Relaxed structures: In2GaAlN4

One point defect at a time was put into In2GaAlN4: Al vacancy; Al-on-In antisite (site 1 of 2). The perfect cell has 32 atoms. Its lattice was held, and the atoms relaxed.

A neutral Al vacancy in In2GaAlN4 (Cm), 32-atom cell, spin-polarized, relaxed in PBE (VASP):
31
Lattice="0 -6.7216 0 2.7259 -3.3608 -5.1935 9.635 3.3608 5.1931" pbc="T T T"
N 2.448 -8.402 -4.068
N 2.872 -5.041 -3.918
Ga 1.811 -6.672 -3.391
Ga 1.811 -3.41 -3.391
Al 4.641 -5.041 -3.077
N 4.75 -6.481 -1.902
N 4.75 -3.602 -1.902
N 7.722 -1.68 -1.565
N 1.53 -6.728 -1.483
N 7.796 -5.041 -1.497
N 1.53 -3.355 -1.483
In 6.605 -6.714 -0.927
In 6.605 -3.369 -0.927
In 3.336 -6.757 -0.362
In 3.336 -3.326 -0.362
In 9.514 -1.68 -0.417
In 9.586 -5.041 -0.348
N 3.788 -5.041 0.773
N 9.629 -3.322 0.965
N 3.479 -1.68 0.996
N 9.629 -0.039 0.965
N 6.404 -3.331 1.271
N 6.404 -0.03 1.271
Ga 5.454 -5.041 1.745
Ga 5.36 -1.68 1.788
Al 8.116 -3.339 2.143
Al 8.116 -0.022 2.143
N 8.216 -1.68 3.13
N 8.191 1.68 3.105
In 10.043 -1.68 4.292
In 10.005 1.68 4.288

A neutral Al-on-In antisite (site 1 of 2) in In2GaAlN4 (Cm), 32-atom cell, relaxed in PBE (VASP):
32
Lattice="0 -6.7216 0 2.7259 -3.3608 -5.1935 9.635 3.3608 5.1931" pbc="T T T"
N 2.89 -8.402 -3.901
N 2.89 -5.041 -3.901
Ga 1.858 -6.722 -3.413
Ga 1.896 -3.361 -3.364
Al 4.655 -8.384 -3.058
Al 4.655 -5.059 -3.058
N 4.751 -6.722 -2.072
N 4.642 -3.361 -1.955
N 1.532 -6.722 -1.508
N 7.709 -5.033 -1.531
N 7.709 -1.689 -1.531
N 1.725 -3.361 -1.399
In 6.583 -6.722 -0.903
In 6.553 -3.361 -0.892
In 3.356 -6.722 -0.395
In 9.536 -5.047 -0.388
Al 3.349 -3.361 -0.406
In 9.536 -1.675 -0.388
N 3.443 -4.9 0.83
N 3.443 -1.821 0.83
N 9.653 -3.361 0.958
N 9.664 0 0.993
N 6.366 -3.361 1.297
N 6.317 0 1.279
Ga 5.288 -5.014 1.744
Ga 5.288 -1.707 1.744
Al 8.101 0 2.146
Al 8.135 -3.361 2.155
N 8.226 -1.671 3.139
N 8.226 1.671 3.139
In 10.082 -1.651 4.307
In 10.082 1.651 4.307
